Crystal record: SrCF (C2/m)

The starting structure is a calculated one from the Alexandria database (agm001018546).

How was it computed?
Our DFT code relaxed the cell in HSE06, with our DFT code's soft PAW datasets, plane waves to 420 eV, Gaussian smearing of 0.02 eV. A copy was also relaxed with r2SCAN (our DFT code), the machine-learned potential SevenNet-0 and r2SCAN+rVV10 (our DFT code).

Computing times, on virtual CPUs of a shared AMD EPYC server
Method | k-points | One run
HSE06 (our DFT code) | 7×7×4 | 46 s on 2 CPUs
HSE06 (VASP) | 4×4×2 | not given
r2SCAN (our DFT code) | 7×7×4 | 37 s on 1 CPU
r2SCAN+rVV10 (our DFT code) | 7×7×4 | 20 s on 1 CPU
HSEsol (VASP) | 4×4×2 | not given
SevenNet-0 | n/a | under 1 s on 1 CPU
One run is the wall time to compute the 6-atom cell from scratch, at fixed geometry with those k-points, plus any analysis of its bands, orbitals and charges, which differs between methods. Semilocal runs correct the energies, forces and stresses of HSE06 (VASP) and HSEsol (VASP) for a coarse k-mesh, and a single run's time leaves them out.

The formation energy's elemental references include diamond-cubic C.

Where are the atoms?
The crystal is monoclinic (C2/m). Its primitive cell in extended XYZ format, in Å:
6
Lattice="3.6063 -2.0531 0.0012 3.6063 2.0531 0.0012 -0.6813 0 7.209" pbc="T T T"
C 3.222 0 0.492
C 3.309 0 6.72
F 0.862 0 4.423
F 5.67 0 2.789
Sr 0.883 0 1.925
Sr 5.648 0 5.287

Sr has 3 C at 2.74 to 2.81 and 4 F at 2.50 to 2.57 Å.

What is known of its stability?
At 0 K, PBEsol in our DFT code finds no imaginary vibration at the zone centre, though SevenNet-0 finds it unstable against strain.

What does the calculation predict?
Band gap (eV): HSE06 gives 5.02, r2SCAN gives 3.96, r2SCAN+rVV10 gives 3.85
Formation energy (eV/atom): HSE06 gives −2.056, r2SCAN gives −2.219, SevenNet-0 gives −1.969, r2SCAN+rVV10 gives −2.226
Volume per atom (Å³): HSE06 gives 17.79, r2SCAN gives 17.69, SevenNet-0 gives 18.40, r2SCAN+rVV10 gives 17.43
Harmonic-mean electron mass (m_e): r2SCAN gives 0.876, r2SCAN+rVV10 gives 0.854
Highest TO phonon at Γ (cm⁻¹): SevenNet-0 gives 1944

In HSE06 the gap is indirect; the valence edge is mainly C p; the conduction edge is mainly Sr d and C p.